Relaxed structures: SnGeSSe

One point defect at a time was put into SnGeSSe: Se-on-S antisite; Sn vacancy; Se interstitial. The perfect cell has 28 atoms. Its lattice was held, and the atoms relaxed.

SnGeSSe (R3m), relaxed in LDA (GPAW) (doubtful: it relaxed to a cell whose proportions differ from the given one's by over 8%):
{"group": "R3m", "cell": {"a": 3.943, "c": 19.655}, "sites": [["Ge", "3a", 0, 0, 0.4995], ["S", "3a", 0, 0, 0.2482], ["Se", "3a", 0, 0, 0.7599], ["Sn", "3a", 0, 0, 0.9924]]}

A neutral Se-on-S antisite in SnGeSSe (R3m), 28-atom cell, relaxed in r2SCAN (VASP):
{"group": "R3", "cell": {"a": 10.531, "c": 21.565}, "sites": [["Ge", "3a", 0, 0, 0.5077], ["Ge", "9b", 0.0478, 0.238, 0.1734], ["Ge", "9b", 0.1422, 0.7146, 0.5069], ["S", "9b", 0.0461, 0.2368, 0.4113], ["S", "9b", 0.1432, 0.7133, 0.7456], ["Se", "3a", 0, 0, 0.2351], ["Se", "3a", 0, 0, 0.7476], ["Se", "9b", 0.0486, 0.2377, 0.9011], ["Se", "9b", 0.1452, 0.7162, 0.2358], ["Sn", "3a", 0, 0, 0.0137], ["Sn", "9b", 0.0493, 0.2454, 0.678], ["Sn", "9b", 0.1417, 0.7128, 0.0131]]}

A neutral Se-on-S antisite in SnGeSSe (R3m), 28-atom cell, relaxed in LDA (GPAW) (doubtful: it relaxed to a cell whose proportions differ from the given one's by over 8%):
{"group": "R3", "cell": {"a": 10.433, "c": 19.655}, "sites": [["Ge", "3a", 0, 0, 0.4994], ["Ge", "9b", 0.0491, 0.807, 0.1658], ["Ge", "9b", 0.143, 0.4296, 0.4998], ["S", "9b", 0.046, 0.8092, 0.9141], ["S", "9b", 0.143, 0.4295, 0.248], ["Se", "3a", 0, 0, 0.2475], ["Se", "3a", 0, 0, 0.7595], ["Se", "9b", 0.05, 0.8122, 0.4254], ["Se", "9b", 0.1452, 0.4289, 0.7603], ["Sn", "3a", 0, 0, 0.9924], ["Sn", "9b", 0.0468, 0.8092, 0.659], ["Sn", "9b", 0.138, 0.4221, 0.9947]]}

A neutral Sn vacancy in SnGeSSe (R3m), 28-atom cell, relaxed in LDA (GPAW) (doubtful: it relaxed to a cell whose proportions differ from the given one's by over 8%):
{"group": "R3", "cell": {"a": 10.433, "c": 19.655}, "sites": [["Ge", "3a", 0, 0, 0.5009], ["Ge", "9b", 0.0357, 0.7979, 0.1697], ["Ge", "9b", 0.1319, 0.4311, 0.4985], ["S", "3a", 0, 0, 0.2504], ["S", "9b", 0.0547, 0.8023, 0.912], ["S", "9b", 0.1394, 0.4285, 0.2479], ["Se", "3a", 0, 0, 0.756], ["Se", "9b", 0.0479, 0.8097, 0.4265], ["Se", "9b", 0.1456, 0.4263, 0.7575], ["Sn", "9b", 0.053, 0.8084, 0.6605], ["Sn", "9b", 0.1432, 0.4237, 0.9943]]}

A neutral Se interstitial in SnGeSSe (R3m), 28-atom cell, relaxed in r2SCAN (VASP):
29
Lattice="-3.9804 -4.5962 -7.1885 -5.9706 1.149 7.1885 -1.9902 5.7452 -7.1885" pbc="T T T"
S -5.826 1.667 -9.311
S -4.533 -1.851 -9.15
Sn -7.785 2.227 -7.673
Sn -6.111 -0.782 -7.366
Sn -3.826 2.498 -7.355
Se -4.971 -2.826 -5.693
Se -4.146 0.349 -5.679
Se -1.766 3.854 -5.678
Se -9.696 3.606 -4.862
Se -8.006 -0.158 -4.789
Se -5.993 3.217 -4.754
Ge -5.853 0.932 -3.674
Ge -10.034 1.171 -3.717
Ge -7.816 4.725 -3.673
Ge -3.517 -2.147 -3.509
Ge -4.078 4.277 -3.463
Ge -8.252 -2.12 -3.251
Ge -2.08 1.245 -3.059
S -6.408 -1.425 -1.906
S -5.466 5.302 -1.772
S -1.48 -0.66 -1.743
S -3.962 1.768 -1.602
S -7.923 2.307 -1.478
Sn -9.421 -3.317 -0.348
Sn -4.09 -0.366 -0.171
Sn -8.086 -0.012 -0.075
Sn -5.922 3.316 0.018
Se -6.018 0.792 1.539
Se -2.848 0.626 2.298

A neutral Se interstitial in SnGeSSe (R3m), 28-atom cell, relaxed in LDA (GPAW):
29
Lattice="-3.9435 -4.5535 -6.5515 -5.9152 1.1384 6.5515 -1.9717 5.6919 -6.5515" pbc="T T T"
S -5.831 1.531 -8.483
S -4.359 -1.899 -8.414
Sn -6.056 -0.757 -6.765
Sn -7.776 2.235 -6.772
Sn -3.818 2.451 -6.671
Se -4.916 -2.784 -5.231
Se -1.843 3.78 -5.069
Se -4.028 0.288 -4.986
Se -9.602 3.591 -4.571
Se -7.97 -0.147 -4.549
Se -5.865 3.212 -4.503
Ge -9.852 1.253 -3.278
Ge -7.708 4.528 -3.163
Ge -3.529 -2.059 -3.149
Ge -5.935 1.039 -3.149
Ge -2.003 1.227 -3.095
Ge -3.88 4.222 -3.105
Ge -8.221 -2.143 -2.988
S -6.23 -1.376 -1.775
S -1.561 -0.707 -1.666
S -3.952 1.883 -1.557
S -7.887 2.231 -1.62
S -5.481 5.25 -1.571
Sn -9.332 -3.3 -0.366
Sn -4.063 -0.323 -0.185
Sn -7.991 -0.014 -0.062
Sn -5.906 3.245 0.067
Se -5.973 0.881 1.655
Se -2.807 0.614 2.153
